Relaxed structures: Zr3Co2Cu3

Films of Zr3Co2Cu3 with (10-10) faces were cut to different thicknesses. Each has the bulk's composition, and bare surfaces. Indices refer to the conventional cell of the ordered crystal (P-62m). The in-plane lattice was held at the bulk's, and all atoms relaxed.

Zr3Co2Cu3 (P-62m), relaxed in r2SCAN:
{"group": "P-62m", "cell": {"a": 6.612, "c": 3.29}, "sites": [["Co", "2d", "1/3", "2/3", 0.5], ["Cu", "3g", 0, 0.7755, 0.5], ["Zr", "3f", 0, 0.4105, 0]]}

Zr3Co2Cu3 (P-62m), relaxed in PBEsol:
{"group": "P-62m", "cell": {"a": 6.526, "c": 3.3}, "sites": [["Co", "2c", "1/3", "2/3", 0], ["Cu", "3f", 0, 0.7738, 0], ["Zr", "3g", 0, 0.4079, 0.5]]}

The (10-10) surface of Zr3Co2Cu3 (P-62m), 5.7 Å film, relaxed in r2SCAN:
8
Lattice="6.6115 0 0 0 3.2894 0 0 0 17.6047" pbc="T T F"
Zr 4.722 0 6.667
Co 6.576 1.645 6.885
Cu 2.544 1.645 7.564
Zr 0.535 0 8.802
Cu 4.839 1.645 8.802
Cu 2.544 1.645 10.04
Co 6.576 1.645 10.719
Zr 4.722 0 10.938

The (10-10) surface of Zr3Co2Cu3 (P-62m), 5.7 Å film, relaxed in PBEsol:
8
Lattice="6.5246 0 0 0 3.3009 0 0 0 17.6047" pbc="T T F"
Zr 4.656 0 6.689
Co 6.482 1.65 6.913
Cu 2.512 1.65 7.563
Zr 0.549 0 8.802
Cu 4.774 1.65 8.802
Cu 2.512 1.65 10.042
Co 6.482 1.65 10.691
Zr 4.656 0 10.916

The (10-10) surface of Zr3Co2Cu3 (P-62m), 11.3 Å film, relaxed in r2SCAN:
16
Lattice="6.6115 0 0 0 3.2894 0 0 0 23.2559" pbc="T T F"
Zr 4.669 0 6.682
Co 6.507 1.645 6.813
Cu 2.542 1.645 7.583
Zr 0.562 0 8.726
Cu 4.833 1.645 8.821
Cu 2.586 1.645 10.079
Co 0.038 1.645 10.648
Zr 4.708 0 11.125
Zr 1.402 0 12.131
Co 3.343 1.645 12.608
Cu 5.892 1.645 13.177
Cu 1.527 1.645 14.435
Zr 3.868 0 14.53
Cu 5.848 1.645 15.673
Co 3.202 1.645 16.443
Zr 1.364 0 16.574

The (10-10) surface of Zr3Co2Cu3 (P-62m), 11.3 Å film, relaxed in PBEsol:
16
Lattice="6.5246 0 0 0 3.3009 0 0 0 23.2559" pbc="T T F"
Zr 4.615 0 6.74
Co 6.435 1.65 6.889
Cu 2.505 1.65 7.607
Zr 0.568 0 8.772
Cu 4.772 1.65 8.848
Cu 2.545 1.65 10.099
Co 0.03 1.65 10.675
Zr 4.63 0 11.12
Zr 1.367 0 12.136
Co 3.292 1.65 12.581
Cu 5.807 1.65 13.157
Cu 1.51 1.65 14.408
Zr 3.83 0 14.484
Cu 5.767 1.65 15.649
Co 3.172 1.65 16.367
Zr 1.353 0 16.516

The (10-10) surface of Zr3Co2Cu3 (P-62m), 17.0 Å film, relaxed in r2SCAN:
24
Lattice="6.6115 0 0 0 3.2894 0 0 0 28.9072" pbc="T T F"
Zr 4.648 0 6.64
Co 6.491 1.645 6.771
Cu 2.52 1.645 7.529
Zr 0.544 0 8.683
Cu 4.817 1.645 8.782
Cu 2.57 1.645 10.028
Co 0.039 1.645 10.61
Zr 4.691 0 11.079
Zr 1.386 0 12.098
Co 3.324 1.645 12.549
Cu 5.904 1.645 13.158
Zr 3.952 0 14.454
Cu 1.519 1.645 14.454
Cu 5.904 1.645 15.749
Co 3.324 1.645 16.358
Zr 1.386 0 16.809
Zr 4.691 0 17.828
Co 0.039 1.645 18.297
Cu 2.57 1.645 18.88
Cu 4.817 1.645 20.126
Zr 0.544 0 20.224
Cu 2.52 1.645 21.378
Co 6.491 1.645 22.136
Zr 4.648 0 22.267

The (10-10) surface of Zr3Co2Cu3 (P-62m), 17.0 Å film, relaxed in PBEsol:
24
Lattice="6.5246 0 0 0 3.3009 0 0 0 28.9072" pbc="T T F"
Zr 4.597 0 6.737
Co 6.417 1.65 6.885
Cu 2.486 1.65 7.591
Zr 0.555 0 8.768
Cu 4.758 1.65 8.849
Cu 2.533 1.65 10.088
Co 0.035 1.65 10.673
Zr 4.619 0 11.113
Zr 1.354 0 12.143
Co 3.275 1.65 12.573
Cu 5.814 1.65 13.169
Zr 3.906 0 14.454
Cu 1.504 1.65 14.454
Cu 5.814 1.65 15.738
Co 3.275 1.65 16.334
Zr 1.354 0 16.764
Zr 4.619 0 17.794
Co 0.035 1.65 18.234
Cu 2.533 1.65 18.819
Zr 0.555 0 20.139
Cu 4.758 1.65 20.058
Cu 2.486 1.65 21.316
Co 6.417 1.65 22.022
Zr 4.597 0 22.17
